Relaxed structures: TiNi2Al

In TiNi2Al, every Al atom was replaced by Zn, Ga, In or Sn. Each began in the structure of TiNi2Al, and the atoms and the lattice relaxed within its symmetry.

TiNi2Al (Fm-3m), relaxed in rev-vdW-DF2 (VASP):
{"group": "Fm-3m", "cell": {"a": 5.863}, "sites": [["Al", "4a", 0, 0, 0], ["Ni", "8c", 0.25, 0.25, 0.25], ["Ti", "4b", 0, 0, 0.5]]}

TiNi2Al (Fm-3m), relaxed in vdW-DF-C09 (SIESTA):
{"group": "Fm-3m", "cell": {"a": 5.851}, "sites": [["Al", "4a", 0, 0, 0], ["Ni", "8c", 0.25, 0.25, 0.25], ["Ti", "4b", 0, 0, 0.5]]}

TiNi2Zn (Fm-3m), relaxed in r2SCAN (VASP):
{"group": "Fm-3m", "cell": {"a": 5.816}, "sites": [["Ni", "8c", 0.25, 0.25, 0.25], ["Ti", "4b", 0, 0, 0.5], ["Zn", "4a", 0, 0, 0]]}

TiNi2Zn (Fm-3m), relaxed in rev-vdW-DF2 (VASP):
{"group": "Fm-3m", "cell": {"a": 5.836}, "sites": [["Ni", "8c", 0.25, 0.25, 0.25], ["Ti", "4b", 0, 0, 0.5], ["Zn", "4a", 0, 0, 0]]}

TiNi2Zn (Fm-3m), relaxed in LAK (VASP):
{"group": "Fm-3m", "cell": {"a": 5.912}, "sites": [["Ni", "8c", 0.25, 0.25, 0.25], ["Ti", "4b", 0, 0, 0.5], ["Zn", "4a", 0, 0, 0]]}

TiNi2Zn (Fm-3m), relaxed in vdW-DF-C09 (SIESTA):
{"group": "Fm-3m", "cell": {"a": 5.796}, "sites": [["Ni", "8c", 0.25, 0.25, 0.25], ["Ti", "4b", 0, 0, 0.5], ["Zn", "4a", 0, 0, 0]]}

TiNi2Ga (Fm-3m), relaxed in rev-vdW-DF2 (VASP):
{"group": "Fm-3m", "cell": {"a": 5.851}, "sites": [["Ga", "4a", 0, 0, 0], ["Ni", "8c", 0.25, 0.25, 0.25], ["Ti", "4b", 0, 0, 0.5]]}

TiNi2Ga (Fm-3m), relaxed in LAK (VASP):
{"group": "Fm-3m", "cell": {"a": 5.921}, "sites": [["Ga", "4a", 0, 0, 0], ["Ni", "8c", 0.25, 0.25, 0.25], ["Ti", "4b", 0, 0, 0.5]]}

TiNi2Ga (Fm-3m), relaxed in vdW-DF-C09 (SIESTA):
{"group": "Fm-3m", "cell": {"a": 5.839}, "sites": [["Ga", "4a", 0, 0, 0], ["Ni", "8c", 0.25, 0.25, 0.25], ["Ti", "4b", 0, 0, 0.5]]}

TiNi2In (Fm-3m), relaxed in rev-vdW-DF2 (VASP):
{"group": "Fm-3m", "cell": {"a": 6.083}, "sites": [["In", "4a", 0, 0, 0], ["Ni", "8c", 0.25, 0.25, 0.25], ["Ti", "4b", 0, 0, 0.5]]}

TiNi2In (Fm-3m), relaxed in LAK (VASP):
{"group": "Fm-3m", "cell": {"a": 6.172}, "sites": [["In", "4a", 0, 0, 0], ["Ni", "8c", 0.25, 0.25, 0.25], ["Ti", "4b", 0, 0, 0.5]]}

TiNi2In (Fm-3m), relaxed in vdW-DF-C09 (SIESTA):
{"group": "Fm-3m", "cell": {"a": 6.054}, "sites": [["In", "4a", 0, 0, 0], ["Ni", "8c", 0.25, 0.25, 0.25], ["Ti", "4b", 0, 0, 0.5]]}

TiNi2Sn (Fm-3m), relaxed in rev-vdW-DF2 (VASP):
{"group": "Fm-3m", "cell": {"a": 6.083}, "sites": [["Ni", "8c", 0.25, 0.25, 0.25], ["Sn", "4a", 0, 0, 0], ["Ti", "4b", 0, 0, 0.5]]}

TiNi2Sn (Fm-3m), relaxed in LAK (VASP):
{"group": "Fm-3m", "cell": {"a": 6.16}, "sites": [["Ni", "8c", 0.25, 0.25, 0.25], ["Sn", "4a", 0, 0, 0], ["Ti", "4b", 0, 0, 0.5]]}

TiNi2Sn (Fm-3m), relaxed in vdW-DF-C09 (SIESTA):
{"group": "Fm-3m", "cell": {"a": 6.061}, "sites": [["Ni", "8c", 0.25, 0.25, 0.25], ["Sn", "4a", 0, 0, 0], ["Ti", "4b", 0, 0, 0.5]]}

TiNi2Ga (Fm-3m), held on the lattice of TiNi2Al, spin-polarized, relaxed in r2SCAN (VASP):
{"group": "Fm-3m", "cell": {"a": 5.847}, "sites": [["Ga", "4a", 0, 0, 0], ["Ni", "8c", 0.25, 0.25, 0.25], ["Ti", "4b", 0, 0, 0.5]]}

TiNi2Ga (Fm-3m), held on the lattice of TiNi2Al, spin-polarized, relaxed in PBEsol (Quantum ESPRESSO):
{"group": "Fm-3m", "cell": {"a": 5.827}, "sites": [["Ga", "4a", 0, 0, 0], ["Ni", "8c", 0.25, 0.25, 0.25], ["Ti", "4b", 0, 0, 0.5]]}

TiNi2Ga (Fm-3m), held on the lattice of TiNi2Al, spin-polarized, relaxed in rev-vdW-DF2 (VASP):
{"group": "Fm-3m", "cell": {"a": 5.863}, "sites": [["Ga", "4a", 0, 0, 0], ["Ni", "8c", 0.25, 0.25, 0.25], ["Ti", "4b", 0, 0, 0.5]]}

TiNi2Ga (Fm-3m), held on the lattice of TiNi2Al, spin-polarized, relaxed in LAK (VASP):
{"group": "Fm-3m", "cell": {"a": 5.92}, "sites": [["Ga", "4a", 0, 0, 0], ["Ni", "8c", 0.25, 0.25, 0.25], ["Ti", "4b", 0, 0, 0.5]]}

TiNi2Ga (Fm-3m), held on the lattice of TiNi2Al, spin-polarized, relaxed in vdW-DF-C09 (SIESTA):
{"group": "Fm-3m", "cell": {"a": 5.851}, "sites": [["Ga", "4a", 0, 0, 0], ["Ni", "8c", 0.25, 0.25, 0.25], ["Ti", "4b", 0, 0, 0.5]]}
